Relaxed structures: Nb3VSe8

One point defect at a time was put into Nb3VSe8: Nb vacancy (site 1 of 3); Nb vacancy (site 3 of 3); V-on-Nb antisite (site 3 of 3). The perfect cell has 36 atoms. Its lattice was held, and the atoms relaxed.

A neutral Nb vacancy (site 1 of 3) in Nb3VSe8 (P3m1), 36-atom cell, spin-polarized, relaxed in PBE+D3(BJ):
{"group": "P31m", "cell": {"a": 5.888, "c": 24.321}, "sites": [["Nb", "1a", 0, 0, 0.7568], ["Nb", "2b", "1/3", "2/3", 0.0026], ["Nb", "2b", "1/3", "2/3", 0.7557], ["Nb", "3c", 0, 0.3333, 0.4971], ["Se", "1a", 0, 0, 0.4275], ["Se", "1a", 0, 0, 0.5667], ["Se", "2b", "1/3", "2/3", 0.4276], ["Se", "2b", "1/3", "2/3", 0.5668], ["Se", "3c", 0, 0.325, 0.936], ["Se", "3c", 0, 0.3266, 0.0694], ["Se", "3c", 0, 0.6638, 0.1805], ["Se", "3c", 0, 0.6645, 0.8253], ["Se", "3c", 0, 0.6673, 0.3083], ["Se", "3c", 0, 0.6676, 0.6863], ["V", "1a", 0, 0, 0.2435], ["V", "2b", "1/3", "2/3", 0.2443]]}

A neutral Nb vacancy (site 3 of 3) in Nb3VSe8 (P3m1), 36-atom cell, spin-polarized, relaxed in PBE+D3(BJ):
{"group": "P31m", "cell": {"a": 5.888, "c": 24.321}, "sites": [["Nb", "1a", 0, 0, 0.9986], ["Nb", "2b", "1/3", "2/3", 0.753], ["Nb", "2b", "1/3", "2/3", 0.9996], ["Nb", "3c", 0, 0.3334, 0.5007], ["Se", "1a", 0, 0, 0.4311], ["Se", "1a", 0, 0, 0.5697], ["Se", "2b", "1/3", "2/3", 0.431], ["Se", "2b", "1/3", "2/3", 0.5703], ["Se", "3c", 0, 0.3326, 0.0687], ["Se", "3c", 0, 0.3354, 0.9298], ["Se", "3c", 0, 0.6666, 0.1841], ["Se", "3c", 0, 0.6667, 0.3123], ["Se", "3c", 0, 0.6714, 0.685], ["Se", "3c", 0, 0.6754, 0.8186], ["V", "1a", 0, 0, 0.2477], ["V", "2b", "1/3", "2/3", 0.2477]]}

A neutral V-on-Nb antisite (site 3 of 3) in Nb3VSe8 (P3m1), 36-atom cell, spin-polarized, relaxed in PBE+D3(BJ):
{"group": "P31m", "cell": {"a": 5.888, "c": 24.321}, "sites": [["Nb", "1a", 0, 0, 0.0022], ["Nb", "2b", "1/3", "2/3", 0.0024], ["Nb", "2b", "1/3", "2/3", 0.7522], ["Nb", "3c", 0, 0.3335, 0.4977], ["Se", "1a", 0, 0, 0.4282], ["Se", "1a", 0, 0, 0.567], ["Se", "2b", "1/3", "2/3", 0.4282], ["Se", "2b", "1/3", "2/3", 0.5672], ["Se", "3c", 0, 0.3332, 0.0717], ["Se", "3c", 0, 0.3336, 0.933], ["Se", "3c", 0, 0.6667, 0.1844], ["Se", "3c", 0, 0.6667, 0.3122], ["Se", "3c", 0, 0.6754, 0.8194], ["Se", "3c", 0, 0.676, 0.6841], ["V", "1a", 0, 0, 0.2477], ["V", "1a", 0, 0, 0.7523], ["V", "2b", "1/3", "2/3", 0.2477]]}
